Relaxed structures: Rh3S8

In Rh3S8, one S atom in 24 (4-fold site) was replaced by P, Se or Br. All runs used one cell of 33 atoms, in which the atoms and the lattice relaxed.

Rh3S8 (R-3), relaxed in optB88-vdW (CP2K):
{"group": "R-3", "cell": {"a": 8.144, "c": 9.824}, "sites": [["Rh", "9d", 0, 0.5, 0.5], ["S", "6c", 0, 0, 0.1126], ["S", "18f", 0.0256, 0.763, 0.371]]}

P substituting for S (4-fold site) in Rh3S8 (R-3), 1 in 24, relaxed in r2SCAN (our DFT code):
{"group": "P3", "cell": {"a": 8.064, "c": 9.771}, "sites": [["P", "1a", 0, 0, 0.1123], ["Rh", "3d", 0.1673, 0.3346, 0.8329], ["Rh", "3d", 0.3276, 0.1638, 0.1668], ["Rh", "3d", 0.5, 0.5, 0.4992], ["S", "1a", 0, 0, 0.8897], ["S", "1b", "1/3", "2/3", 0.5539], ["S", "1b", "1/3", "2/3", 0.7774], ["S", "1c", "2/3", "1/3", 0.2249], ["S", "1c", "2/3", "1/3", 0.4434], ["S", "3d", 0.0259, 0.264, 0.369], ["S", "3d", 0.0686, 0.4266, 0.036], ["S", "3d", 0.0943, 0.6934, 0.2974], ["S", "3d", 0.2647, 0.2388, 0.6308], ["S", "3d", 0.4021, 0.0952, 0.7021], ["S", "3d", 0.427, 0.3594, 0.9654]]}

P substituting for S (4-fold site) in Rh3S8 (R-3), 1 in 24, relaxed in PBEsol (our DFT code):
{"group": "P3", "cell": {"a": 7.972, "c": 9.643}, "sites": [["P", "1a", 0, 0, 0.8865], ["Rh", "3d", 0.1672, 0.8326, 0.1669], ["Rh", "3d", 0.3294, 0.1648, 0.833], ["Rh", "3d", 0.4998, 0.4997, 0.5009], ["S", "1a", 0, 0, 0.1124], ["S", "1b", "1/3", "2/3", 0.2205], ["S", "1b", "1/3", "2/3", 0.4485], ["S", "1c", "2/3", "1/3", 0.5543], ["S", "1c", "2/3", "1/3", 0.7775], ["S", "3d", 0.0239, 0.7626, 0.6292], ["S", "3d", 0.071, 0.6441, 0.962], ["S", "3d", 0.0946, 0.4037, 0.7046], ["S", "3d", 0.2623, 0.0236, 0.3711], ["S", "3d", 0.4044, 0.3089, 0.296], ["S", "3d", 0.4272, 0.0701, 0.0363]]}

P substituting for S (4-fold site) in Rh3S8 (R-3), 1 in 24, relaxed in optB88-vdW (CP2K):
{"group": "P3", "cell": {"a": 8.13, "c": 9.827}, "sites": [["P", "1a", 0, 0, 0.1126], ["Rh", "3d", 0, 0.5, 0.4991], ["Rh", "3d", 0.1673, 0.3347, 0.8332], ["Rh", "3d", 0.3286, 0.1642, 0.1667], ["S", "1a", 0, 0, 0.8892], ["S", "1b", "1/3", "2/3", 0.5527], ["S", "1b", "1/3", "2/3", 0.7789], ["S", "1c", "2/3", "1/3", 0.2232], ["S", "1c", "2/3", "1/3", 0.4443], ["S", "3d", 0.0251, 0.2618, 0.3706], ["S", "3d", 0.0708, 0.4281, 0.0378], ["S", "3d", 0.0957, 0.6924, 0.2956], ["S", "3d", 0.2625, 0.2375, 0.6293], ["S", "3d", 0.4043, 0.0966, 0.7037], ["S", "3d", 0.4284, 0.3584, 0.9637]]}

Se substituting for S (4-fold site) in Rh3S8 (R-3), 1 in 24, relaxed in r2SCAN (our DFT code):
{"group": "P3", "cell": {"a": 8.121, "c": 9.768}, "sites": [["Rh", "3d", 0.167, 0.3343, 0.8323], ["Rh", "3d", 0.3389, 0.169, 0.1684], ["Rh", "3d", 0.4999, 0.0001, 0.5005], ["S", "1a", 0, 0, 0.8777], ["S", "1b", "1/3", "2/3", 0.5555], ["S", "1b", "1/3", "2/3", 0.7782], ["S", "1c", "2/3", "1/3", 0.2246], ["S", "1c", "2/3", "1/3", 0.4465], ["S", "3d", 0.0273, 0.2669, 0.3697], ["S", "3d", 0.0663, 0.4276, 0.0354], ["S", "3d", 0.094, 0.6926, 0.2982], ["S", "3d", 0.2667, 0.2398, 0.6304], ["S", "3d", 0.4009, 0.0945, 0.7025], ["S", "3d", 0.4273, 0.3597, 0.9643], ["Se", "1a", 0, 0, 0.1125]]}

Se substituting for S (4-fold site) in Rh3S8 (R-3), 1 in 24, relaxed in PBEsol (our DFT code):
{"group": "P3", "cell": {"a": 8.027, "c": 9.639}, "sites": [["Rh", "3d", 0.1673, 0.8321, 0.1673], ["Rh", "3d", 0.3395, 0.1702, 0.8313], ["Rh", "3d", 0.4998, 0.4996, 0.4995], ["S", "1a", 0, 0, 0.1263], ["S", "1b", "1/3", "2/3", 0.2194], ["S", "1b", "1/3", "2/3", 0.4472], ["S", "1c", "2/3", "1/3", 0.5507], ["S", "1c", "2/3", "1/3", 0.7773], ["S", "3d", 0.0251, 0.7612, 0.6283], ["S", "3d", 0.069, 0.6407, 0.9625], ["S", "3d", 0.0943, 0.4041, 0.7038], ["S", "3d", 0.2638, 0.0246, 0.3715], ["S", "3d", 0.4038, 0.3086, 0.2953], ["S", "3d", 0.4277, 0.0703, 0.0378], ["Se", "1a", 0, 0, 0.8872]]}

Se substituting for S (4-fold site) in Rh3S8 (R-3), 1 in 24, relaxed in optB88-vdW (CP2K):
{"group": "P3", "cell": {"a": 8.189, "c": 9.832}, "sites": [["Rh", "3d", 0, 0.5002, 0.4994], ["Rh", "3d", 0.1671, 0.8326, 0.1678], ["Rh", "3d", 0.34, 0.1704, 0.8314], ["S", "1a", 0, 0, 0.1238], ["S", "1b", "1/3", "2/3", 0.2203], ["S", "1b", "1/3", "2/3", 0.4458], ["S", "1c", "2/3", "1/3", 0.5519], ["S", "1c", "2/3", "1/3", 0.7766], ["S", "3d", 0.0263, 0.7617, 0.6286], ["S", "3d", 0.0687, 0.6394, 0.963], ["S", "3d", 0.0954, 0.4041, 0.7035], ["S", "3d", 0.2643, 0.026, 0.3714], ["S", "3d", 0.4033, 0.3075, 0.2958], ["S", "3d", 0.429, 0.0701, 0.0375], ["Se", "1a", 0, 0, 0.8867]]}

Br substituting for S (4-fold site) in Rh3S8 (R-3), 1 in 24, relaxed in r2SCAN (our DFT code):
{"group": "P3", "cell": {"a": 8.109, "c": 9.844}, "sites": [["Br", "1a", 0, 0, 0.8692], ["Rh", "3d", 0.1677, 0.8302, 0.1678], ["Rh", "3d", 0.3486, 0.174, 0.83], ["Rh", "3d", 0.4996, 0.4991, 0.4974], ["S", "1a", 0, 0, 0.1672], ["S", "1b", "1/3", "2/3", 0.2187], ["S", "1b", "1/3", "2/3", 0.4407], ["S", "1c", "2/3", "1/3", 0.5512], ["S", "1c", "2/3", "1/3", 0.7774], ["S", "3d", 0.0261, 0.7581, 0.6297], ["S", "3d", 0.0642, 0.6399, 0.9659], ["S", "3d", 0.0955, 0.4037, 0.6992], ["S", "3d", 0.2671, 0.0249, 0.3695], ["S", "3d", 0.402, 0.3063, 0.2977], ["S", "3d", 0.4241, 0.0661, 0.0347]]}

Br substituting for S (4-fold site) in Rh3S8 (R-3), 1 in 24, relaxed in PBEsol (our DFT code):
{"group": "P3", "cell": {"a": 8.02, "c": 9.693}, "sites": [["Br", "1a", 0, 0, 0.1281], ["Rh", "3d", 0.1682, 0.3386, 0.8333], ["Rh", "3d", 0.3485, 0.1746, 0.1694], ["Rh", "3d", 0.4994, 0.0002, 0.5025], ["S", "1a", 0, 0, 0.8302], ["S", "1b", "1/3", "2/3", 0.5569], ["S", "1b", "1/3", "2/3", 0.7837], ["S", "1c", "2/3", "1/3", 0.222], ["S", "1c", "2/3", "1/3", 0.452], ["S", "3d", 0.0235, 0.2645, 0.3718], ["S", "3d", 0.0673, 0.4253, 0.0366], ["S", "3d", 0.0958, 0.69, 0.2986], ["S", "3d", 0.2631, 0.2412, 0.6291], ["S", "3d", 0.4042, 0.0961, 0.7046], ["S", "3d", 0.4249, 0.3561, 0.9632]]}

Br substituting for S (4-fold site) in Rh3S8 (R-3), 1 in 24, relaxed in optB88-vdW (CP2K):
{"group": "P3", "cell": {"a": 8.183, "c": 9.897}, "sites": [["Br", "1a", 0, 0, 0.1257], ["Rh", "3d", 0.0005, 0.5012, 0.5027], ["Rh", "3d", 0.174, 0.3486, 0.1701], ["Rh", "3d", 0.3377, 0.1702, 0.833], ["S", "1a", 0, 0, 0.831], ["S", "1b", "1/3", "2/3", 0.222], ["S", "1b", "1/3", "2/3", 0.4513], ["S", "1c", "2/3", "1/3", 0.5577], ["S", "1c", "2/3", "1/3", 0.7825], ["S", "3d", 0.0237, 0.265, 0.629], ["S", "3d", 0.0684, 0.4254, 0.9637], ["S", "3d", 0.0972, 0.6926, 0.7042], ["S", "3d", 0.2651, 0.24, 0.372], ["S", "3d", 0.4059, 0.0965, 0.2992], ["S", "3d", 0.4265, 0.3598, 0.0361]]}
